Relaxed structures: Nb3SBr7

Sheets with different numbers of (0001) layers were taken from layered Nb3SBr7, stacked as in the bulk. Each sheet stands free in vacuum, and its atoms and in-plane lattice relaxed.

Nb3SBr7 (P3m1), relaxed in r2SCAN+D3(BJ):
{"group": "P3m1", "cell": {"a": 7.115, "c": 6.328}, "sites": [["Br", "1b", "1/3", "2/3", 0.7777], ["Br", "3d", 0.3382, 0.1691, 0.7327], ["Br", "3d", 0.5016, 0.0033, 0.2277], ["Nb", "3d", 0.1347, 0.2694, 0.9997], ["S", "1a", 0, 0, 0.2719]]}

Nb3SBr7 (P3m1), relaxed in rVV10:
{"group": "P3m1", "cell": {"a": 7.2, "c": 6.309}, "sites": [["Br", "1b", "1/3", "2/3", 0.7726], ["Br", "3d", 0.3395, 0.1698, 0.7283], ["Br", "3d", 0.5019, 0.0039, 0.2322], ["Nb", "3d", 0.1349, 0.2698, 0.9998], ["S", "1a", 0, 0, 0.2762]]}

A sheet of Nb3SBr7 (P3m1), 1 layer, relaxed in r2SCAN+D3(BJ):
11
Lattice="7.1166 0 0 -3.5583 6.1632 0 0 0 16.4574" pbc="T T F"
Br 0 2.078 6.51
Br -1.759 5.124 6.51
Br 1.759 5.124 6.51
Br 3.558 2.054 6.809
Nb 1.439 0.831 8.224
Nb 5.678 0.831 8.224
Nb 3.558 4.501 8.224
Br -1.757 3.095 9.652
Br 1.757 3.095 9.652
Br 0 6.137 9.652
S 0 0 9.949

A sheet of Nb3SBr7 (P3m1), 1 layer, relaxed in rVV10:
11
Lattice="7.1928 0 0 -3.5964 6.2291 0 0 0 16.4574" pbc="T T F"
Br 0 2.108 6.487
Br -1.771 5.175 6.487
Br 1.771 5.175 6.487
Br 3.596 2.076 6.785
Nb 1.457 0.841 8.225
Nb 5.736 0.841 8.225
Nb 3.596 4.547 8.225
Br -1.771 3.13 9.674
Br 1.771 3.13 9.674
Br 0 6.197 9.674
S 0 0 9.972

A sheet of Nb3SBr7 (P3m1), 2 layers, relaxed in r2SCAN+D3(BJ):
22
Lattice="7.1134 0 0 -3.5567 6.1604 0 0 0 22.7645" pbc="T T F"
Br 0 2.078 6.479
Br -1.757 5.121 6.479
Br 1.757 5.121 6.479
Br 3.557 2.053 6.777
Nb 1.439 0.831 8.192
Nb 5.675 0.831 8.192
Nb 3.557 4.499 8.192
Br -1.757 3.093 9.62
Br 1.757 3.093 9.62
Br 0 6.136 9.62
S 0 0 9.912
Br 0 2.083 12.857
Br -1.753 5.119 12.857
Br 1.753 5.119 12.857
Br 3.557 2.053 13.138
Nb 1.439 0.831 14.561
Nb 5.675 0.831 14.561
Nb 3.557 4.499 14.561
Br -1.757 3.093 15.99
Br 1.757 3.093 15.99
Br 0 6.136 15.99
S 0 0 16.286

A sheet of Nb3SBr7 (P3m1), 2 layers, relaxed in rVV10:
22
Lattice="7.1942 0 0 -3.5971 6.2304 0 0 0 22.7645" pbc="T T F"
Br 0 2.11 6.467
Br -1.77 5.176 6.467
Br 1.77 5.176 6.467
Br 3.597 2.077 6.766
Nb 1.457 0.841 8.205
Nb 5.737 0.841 8.205
Nb 3.597 4.548 8.205
Br -1.773 3.13 9.655
Br 1.773 3.13 9.655
Br 0 6.201 9.655
S 0 0 9.947
Br 0 2.115 12.822
Br -1.766 5.173 12.822
Br 1.766 5.173 12.822
Br 3.597 2.077 13.098
Nb 1.458 0.842 14.55
Nb 5.737 0.842 14.55
Nb 3.597 4.547 14.55
Br -1.773 3.13 16
Br 1.773 3.13 16
Br 0 6.201 16
S 0 0 16.297

A sheet of Nb3SBr7 (P3m1), 3 layers, relaxed in r2SCAN+D3(BJ):
33
Lattice="7.1138 0 0 -3.5569 6.1608 0 0 0 29.0716" pbc="T T F"
Br 0 2.077 6.463
Br -1.758 5.122 6.463
Br 1.758 5.122 6.463
Br 3.557 2.054 6.768
Nb 1.437 0.83 8.178
Nb 5.677 0.83 8.178
Nb 3.557 4.502 8.178
Br -1.757 3.093 9.609
Br 1.757 3.093 9.609
Br 0 6.136 9.609
S 0 0 9.9
Br 0 2.084 12.829
Br -1.752 5.119 12.829
Br 1.752 5.119 12.829
Br 3.557 2.054 13.111
Nb 1.438 0.83 14.526
Nb 5.675 0.83 14.526
Nb 3.557 4.5 14.526
Br -1.759 3.091 15.96
Br 1.759 3.091 15.96
Br 0 6.139 15.96
S 0 0 16.245
Br 0 2.082 19.179
Br -1.753 5.12 19.179
Br 1.754 5.12 19.179
Br 3.557 2.054 19.459
Nb 1.44 0.831 20.879
Nb 5.674 0.831 20.879
Nb 3.557 4.498 20.879
Br -1.758 3.092 22.309
Br 1.758 3.092 22.309
Br 0 6.137 22.309
S 0 0 22.604

A sheet of Nb3SBr7 (P3m1), 3 layers, relaxed in rVV10:
33
Lattice="7.1962 0 0 -3.5981 6.2321 0 0 0 29.0716" pbc="T T F"
Br 0 2.109 6.46
Br -1.772 5.178 6.46
Br 1.772 5.178 6.46
Br 3.598 2.077 6.764
Nb 1.455 0.84 8.199
Nb 5.741 0.84 8.199
Nb 3.598 4.552 8.199
Br -1.774 3.131 9.652
Br 1.774 3.131 9.652
Br 0 6.203 9.652
S 0 0 9.943
Br 0 2.117 12.805
Br -1.765 5.174 12.805
Br 1.765 5.174 12.805
Br 3.598 2.077 13.082
Nb 1.457 0.841 14.525
Nb 5.739 0.841 14.525
Nb 3.598 4.549 14.525
Br -1.776 3.129 15.984
Br 1.776 3.129 15.984
Br 0 6.206 15.984
S 0 0 16.268
Br 0 2.114 19.137
Br -1.767 5.175 19.137
Br 1.767 5.175 19.137
Br 3.598 2.077 19.413
Nb 1.459 0.842 20.861
Nb 5.737 0.842 20.861
Nb 3.598 4.547 20.861
Br -1.774 3.13 22.312
Br 1.774 3.13 22.312
Br 0 6.204 22.312
S 0 0 22.608
